Relaxed structures: PbSn4S5

Films of PbSn4S5 with (100) faces were cut to different thicknesses. Each has the bulk's composition, and bare surfaces. Indices refer to the conventional cell of the ordered crystal (I4). On the cubic axes of the simpler crystal in which Sn and Pb aren't told apart, (100) is of the type {310}. The in-plane lattice was held at the bulk's, and all atoms relaxed.

The (100) surface of PbSn4S5 (I4), 4.6 Å film, relaxed in HSE06:
10
Lattice="9.2532 0 0 0 5.9073 0 0 0 16.6488" pbc="T T F"
Sn 8.542 2.776 6.551
S 8.297 0.238 6.786
Sn 1.817 0.009 7.481
S 1.702 3.117 7.713
S 4.627 0.321 8.324
Pb 4.627 2.783 8.324
S 7.551 3.117 8.936
Sn 7.436 0.009 9.168
S 0.956 0.238 9.862
Sn 0.711 2.776 10.098

The (100) surface of PbSn4S5 (I4), 4.6 Å film, relaxed in PBEsol:
10
Lattice="9.1433 0 0 0 5.7801 0 0 0 16.6488" pbc="T T F"
Sn 8.29 2.787 6.614
S 8.261 0.191 6.723
Sn 1.79 0.048 7.544
S 1.667 3.001 7.552
S 4.572 0.241 8.324
Pb 4.572 2.76 8.324
Sn 7.353 0.048 9.105
S 7.476 3.001 9.096
S 0.882 0.191 9.926
Sn 0.853 2.787 10.035

The (100) surface of PbSn4S5 (I4), 4.6 Å film, relaxed in r2SCAN:
10
Lattice="9.2645 0 0 0 5.9124 0 0 0 16.6488" pbc="T T F"
Sn 8.549 2.776 6.547
S 8.287 0.245 6.809
Sn 1.827 5.905 7.452
S 1.708 3.14 7.718
S 4.632 0.305 8.324
Pb 4.632 2.784 8.324
S 7.557 3.14 8.931
Sn 7.437 5.905 9.197
S 0.978 0.245 9.84
Sn 0.715 2.776 10.102

The (100) surface of PbSn4S5 (I4), 9.1 Å film, relaxed in HSE06:
20
Lattice="9.2532 0 0 0 5.9073 0 0 0 21.22" pbc="T T F"
Sn 8.335 2.975 6.395
S 8.369 0.345 6.808
S 1.493 3.367 7.225
Sn 1.572 5.879 7.494
Pb 4.454 2.821 8.318
S 4.776 0.117 8.502
S 7.229 3.283 8.723
Sn 7.294 0.001 9.159
Sn 0.799 2.88 10.16
S 1.207 5.531 10.265
S 3.419 2.577 10.955
Sn 3.828 5.834 11.06
Sn 6.586 2.955 12.061
S 6.651 0.33 12.497
S 9.104 3.07 12.718
Pb 0.173 5.774 12.902
Sn 3.054 2.926 13.726
S 3.134 0.413 13.995
S 5.511 3.298 14.412
Sn 5.545 0.021 14.825

The (100) surface of PbSn4S5 (I4), 9.1 Å film, relaxed in PBEsol:
20
Lattice="9.1433 0 0 0 5.7801 0 0 0 21.22" pbc="T T F"
Sn 8.272 2.902 6.531
S 8.282 0.226 6.808
S 1.575 3.178 7.344
Sn 1.622 5.765 7.52
Pb 4.43 2.83 8.319
S 4.662 0.055 8.486
S 7.218 3.103 8.905
Sn 7.216 0.032 9.19
Sn 0.822 2.852 10.177
S 1.098 5.67 10.261
S 3.474 2.78 10.959
Sn 3.75 5.742 11.043
Sn 6.499 2.922 12.03
S 6.497 0.213 12.315
S 9.053 2.945 12.734
Pb 0.142 5.72 12.901
Sn 2.95 2.875 13.7
S 2.997 0.288 13.876
S 5.433 3.116 14.412
Sn 5.443 0.012 14.689

The (100) surface of PbSn4S5 (I4), 9.1 Å film, relaxed in r2SCAN:
20
Lattice="9.2645 0 0 0 5.9124 0 0 0 21.22" pbc="T T F"
Sn 8.329 2.971 6.381
S 8.37 0.35 6.82
S 1.476 3.378 7.227
Sn 1.57 5.889 7.49
Pb 4.444 2.824 8.298
S 4.776 0.113 8.496
S 7.222 3.285 8.709
Sn 7.29 5.903 9.168
Sn 0.802 2.88 10.162
S 1.216 5.54 10.27
S 3.417 2.583 10.95
Sn 3.83 5.837 11.058
Sn 6.606 2.947 12.052
S 6.675 0.329 12.511
S 9.121 3.069 12.724
Pb 0.188 5.781 12.922
Sn 3.062 2.933 13.73
S 3.156 0.421 13.993
S 5.527 3.306 14.4
Sn 5.568 0.015 14.839

The (100) surface of PbSn4S5 (I4), 13.7 Å film, relaxed in HSE06:
30
Lattice="9.2532 0 0 0 5.9073 0 0 0 25.7912" pbc="T T F"
Sn 8.312 2.722 6.589
S 8.414 0.159 6.714
S 1.489 3.144 7.342
Sn 1.642 5.825 7.349
Pb 4.654 2.863 8.104
S 4.847 5.826 8.445
S 7.304 2.752 9.072
Sn 7.346 0.018 9.215
S 1.225 0.181 9.962
Sn 1.11 2.886 10.019
S 3.754 2.808 10.631
Sn 3.869 0.131 10.925
Sn 6.654 3.142 11.829
S 6.555 0.705 12.03
Pb 0 0.167 12.896
S 0 3.289 12.896
S 2.698 0.705 13.761
Sn 2.599 3.142 13.962
Sn 5.384 0.131 14.866
S 5.499 2.808 15.16
S 8.029 0.181 15.829
Sn 8.143 2.886 15.772
Sn 1.907 0.018 16.577
S 1.949 2.752 16.719
S 4.406 5.826 17.346
Pb 4.599 2.863 17.687
S 7.764 3.144 18.449
Sn 7.611 5.825 18.443
S 0.839 0.159 19.078
Sn 0.941 2.722 19.202

The (100) surface of PbSn4S5 (I4), 13.7 Å film, relaxed in PBEsol:
30
Lattice="9.1433 0 0 0 5.7801 0 0 0 25.7912" pbc="T T F"
Sn 8.182 2.765 6.715
S 8.271 0.158 6.764
S 1.514 3.044 7.443
Sn 1.622 5.769 7.444
Pb 4.515 2.844 8.243
S 4.695 0.029 8.468
Sn 7.241 0.019 9.247
S 7.237 2.896 9.217
S 1.077 0.125 10.068
Sn 0.956 2.902 10.127
S 3.677 2.878 10.856
Sn 3.737 0.068 10.977
S 6.411 0.382 12.034
Sn 6.432 2.924 12.021
Pb 0 0.085 12.896
S 0 3.03 12.896
S 2.732 0.382 13.757
Sn 2.712 2.924 13.77
Sn 5.406 0.068 14.814
S 5.466 2.878 14.935
S 8.066 0.125 15.723
Sn 8.187 2.902 15.664
Sn 1.902 0.019 16.544
S 1.907 2.896 16.574
S 4.449 0.029 17.323
Pb 4.628 2.844 17.549
S 7.63 3.044 18.348
Sn 7.521 5.769 18.347
S 0.873 0.158 19.027
Sn 0.961 2.765 19.076

The (100) surface of PbSn4S5 (I4), 13.7 Å film, relaxed in r2SCAN:
30
Lattice="9.2645 0 0 0 5.9124 0 0 0 25.7912" pbc="T T F"
Sn 8.305 2.717 6.596
S 8.42 0.15 6.742
Sn 1.649 5.814 7.345
S 1.476 3.14 7.352
Pb 4.662 2.867 8.078
S 4.873 5.821 8.447
S 7.302 2.757 9.079
Sn 7.357 0.015 9.239
S 1.25 0.156 9.966
Sn 1.119 2.884 10.03
S 3.756 2.806 10.613
Sn 3.875 0.128 10.935
Sn 6.66 3.177 11.835
S 6.558 0.741 12.055
Pb 0 0.18 12.896
S 0 3.317 12.896
S 2.706 0.741 13.736
Sn 2.605 3.177 13.956
Sn 5.389 0.128 14.856
S 5.508 2.806 15.178
S 8.014 0.156 15.826
Sn 8.145 2.884 15.761
Sn 1.908 0.015 16.553
S 1.963 2.757 16.712
S 4.392 5.821 17.344
Pb 4.602 2.867 17.713
S 7.789 3.14 18.439
Sn 7.615 5.814 18.447
S 0.844 0.15 19.049
Sn 0.96 2.717 19.195

The (100) surface of PbSn4S5 (I4), 18.3 Å film, relaxed in HSE06:
40
Lattice="9.2532 0 0 0 5.9073 0 0 0 30.3624" pbc="T T F"
Sn 8.133 2.665 6.421
S 8.205 5.303 6.744
Sn 1.489 5.564 7.109
S 1.272 2.331 7.349
Pb 4.52 2.644 7.895
S 4.763 5.417 8.384
S 7.122 2.37 8.763
Sn 7.243 5.643 9.174
S 1.278 5.27 9.687
Sn 0.963 2.672 9.942
S 3.526 2.367 10.356
Sn 3.708 5.65 10.725
Sn 6.378 3.562 12.032
S 6.49 1.008 12.155
Pb 9.104 0.681 12.721
S 8.787 3.86 12.808
Sn 2.804 3.623 13.794
S 2.839 0.983 14.195
S 5.289 3.863 14.678
Sn 5.462 0.737 14.759
Sn 8.418 3.691 15.603
S 8.591 0.909 15.685
S 1.788 3.937 16.168
Sn 1.823 0.67 16.568
S 5.093 0.906 17.554
Pb 4.776 3.635 17.641
S 7.39 3.961 18.207
Sn 7.502 0.609 18.331
Sn 0.919 2.697 19.637
S 1.1 5.321 20.006
Sn 3.664 5.626 20.421
S 3.349 2.316 20.675
Sn 6.637 2.689 21.189
S 6.758 5.323 21.6
S 9.117 2.463 21.978
Pb 0.106 5.598 22.467
S 3.355 5.285 23.013
Sn 3.138 2.61 23.253
S 5.675 2.349 23.618
Sn 5.746 5.618 23.942

The (100) surface of PbSn4S5 (I4), 18.3 Å film, relaxed in PBEsol:
40
Lattice="9.1433 0 0 0 5.7801 0 0 0 30.3624" pbc="T T F"
Sn 8.237 2.6 6.72
S 8.277 5.303 6.959
Sn 1.677 5.436 7.435
S 1.525 2.413 7.588
Pb 4.615 2.548 8.227
S 4.794 5.353 8.655
S 7.285 2.399 9.114
Sn 7.327 5.483 9.414
S 1.31 5.268 10.021
Sn 1.043 2.634 10.201
S 3.653 2.398 10.719
Sn 3.821 5.554 11.051
Sn 6.379 3.428 12.03
S 6.457 0.863 12.212
Pb 9.137 0.615 12.795
S 8.836 3.647 12.86
Sn 2.772 3.555 13.789
S 2.774 0.888 14.135
S 5.323 3.695 14.662
Sn 5.44 0.704 14.755
Sn 8.274 3.594 15.607
S 8.392 0.804 15.7
S 1.797 3.778 16.227
Sn 1.8 0.665 16.573
S 4.879 0.757 17.503
Pb 4.578 3.505 17.567
S 7.258 3.753 18.151
Sn 7.336 0.538 18.333
Sn 0.75 2.664 19.311
S 0.918 5.288 19.644
Sn 3.529 5.524 20.162
S 3.262 2.378 20.341
Sn 6.388 2.593 20.948
S 6.43 5.289 21.249
S 8.921 2.463 21.708
Pb 9.1 5.438 22.135
S 3.047 5.303 22.775
Sn 2.895 2.546 22.928
S 5.438 2.413 23.404
Sn 5.478 5.49 23.642

The (100) surface of PbSn4S5 (I4), 18.3 Å film, relaxed in r2SCAN:
40
Lattice="9.2645 0 0 0 5.9124 0 0 0 30.3624" pbc="T T F"
Sn 8.131 2.656 6.411
S 8.21 5.289 6.753
Sn 1.488 5.561 7.093
S 1.258 2.315 7.352
Pb 4.517 2.638 7.876
S 4.772 5.409 8.389
S 7.118 2.356 8.757
Sn 7.249 5.639 9.188
S 1.284 5.261 9.68
Sn 0.958 2.667 9.948
S 3.524 2.357 10.351
Sn 3.705 5.651 10.732
Sn 6.383 3.584 12.032
S 6.504 1.027 12.161
Pb 9.133 0.7 12.714
S 8.795 3.879 12.812
Sn 2.799 3.638 13.784
S 2.85 1.003 14.195
S 5.285 3.894 14.674
Sn 5.473 0.745 14.756
Sn 8.424 3.701 15.607
S 8.612 0.938 15.689
S 1.782 3.959 16.168
Sn 1.833 0.682 16.578
S 5.102 0.923 17.55
Pb 4.763 3.656 17.648
S 7.392 3.983 18.201
Sn 7.514 0.627 18.331
Sn 0.927 2.695 19.631
S 1.109 5.314 20.011
Sn 3.675 5.624 20.414
S 3.348 2.305 20.683
Sn 6.648 2.683 21.174
S 6.778 5.312 21.605
S 9.124 2.452 21.974
Pb 0.115 5.594 22.486
S 3.374 5.271 23.01
Sn 3.144 2.605 23.269
S 5.687 2.333 23.609
Sn 5.765 5.612 23.952
